Relaxed structures: TiAuAl

In TiAuAl, every Au atom was replaced by Cu, Zn or Ag. Each began in the structure of TiAuAl, and the atoms and the lattice relaxed within its symmetry.

TiAuAl (Immm), relaxed in AM05 (SIESTA):
{"group": "Immm", "cell": {"a": 4.4, "b": 5.532, "c": 7.853}, "sites": [["Al", "4j", 0, 0.5, 0.335], ["Au", "4i", 0, 0, 0.3283], ["Ti", "4g", 0, 0.2479, 0]]}

TiCuAl (Immm), relaxed in PBEsol (our DFT code):
{"group": "Immm", "cell": {"a": 4.17, "b": 5.515, "c": 7.467}, "sites": [["Al", "4j", 0, 0.5, 0.3267], ["Cu", "4i", 0, 0, 0.338], ["Ti", "4g", 0, 0.2529, 0]]}

TiCuAl (Immm), relaxed in AM05 (SIESTA):
{"group": "Immm", "cell": {"a": 4.19, "b": 5.495, "c": 7.465}, "sites": [["Al", "4j", 0, 0.5, 0.3273], ["Cu", "4i", 0, 0, 0.338], ["Ti", "4g", 0, 0.2518, 0]]}

TiZnAl (Immm), relaxed in PBEsol (our DFT code):
{"group": "Immm", "cell": {"a": 4.236, "b": 5.792, "c": 7.386}, "sites": [["Al", "4j", 0, 0.5, 0.3287], ["Ti", "4g", 0, 0.2471, 0], ["Zn", "4i", 0, 0, 0.3374]]}

TiZnAl (Immm), relaxed in AM05 (SIESTA):
{"group": "Immm", "cell": {"a": 4.239, "b": 5.766, "c": 7.381}, "sites": [["Al", "4j", 0, 0.5, 0.329], ["Ti", "4g", 0, 0.2478, 0], ["Zn", "4i", 0, 0, 0.3377]]}

TiAgAl (Immm), relaxed in PBEsol (our DFT code):
{"group": "Immm", "cell": {"a": 4.428, "b": 5.572, "c": 7.832}, "sites": [["Ag", "4i", 0, 0, 0.3301], ["Al", "4j", 0, 0.5, 0.3348], ["Ti", "4g", 0, 0.2458, 0]]}

TiAgAl (Immm), relaxed in AM05 (SIESTA):
{"group": "Immm", "cell": {"a": 4.433, "b": 5.58, "c": 7.83}, "sites": [["Ag", "4i", 0, 0, 0.3299], ["Al", "4j", 0, 0.5, 0.3351], ["Ti", "4g", 0, 0.2466, 0]]}

TiCuAl (Immm), held on the lattice of TiAuAl, relaxed in r2SCAN (our DFT code):
{"group": "Immm", "cell": {"a": 4.396, "b": 5.609, "c": 7.876}, "sites": [["Al", "4j", 0, 0.5, 0.3261], ["Cu", "4i", 0, 0, 0.3386], ["Ti", "4g", 0, 0.2522, 0]]}

TiCuAl (Immm), held on the lattice of TiAuAl, relaxed in PBEsol (our DFT code):
{"group": "Immm", "cell": {"a": 4.384, "b": 5.55, "c": 7.846}, "sites": [["Al", "4j", 0, 0.5, 0.3259], ["Cu", "4i", 0, 0, 0.3391], ["Ti", "4g", 0, 0.252, 0]]}

TiCuAl (Immm), held on the lattice of TiAuAl, relaxed in AM05 (SIESTA):
{"group": "Immm", "cell": {"a": 4.4, "b": 5.532, "c": 7.853}, "sites": [["Al", "4j", 0, 0.5, 0.3264], ["Cu", "4i", 0, 0, 0.3393], ["Ti", "4g", 0, 0.2511, 0]]}
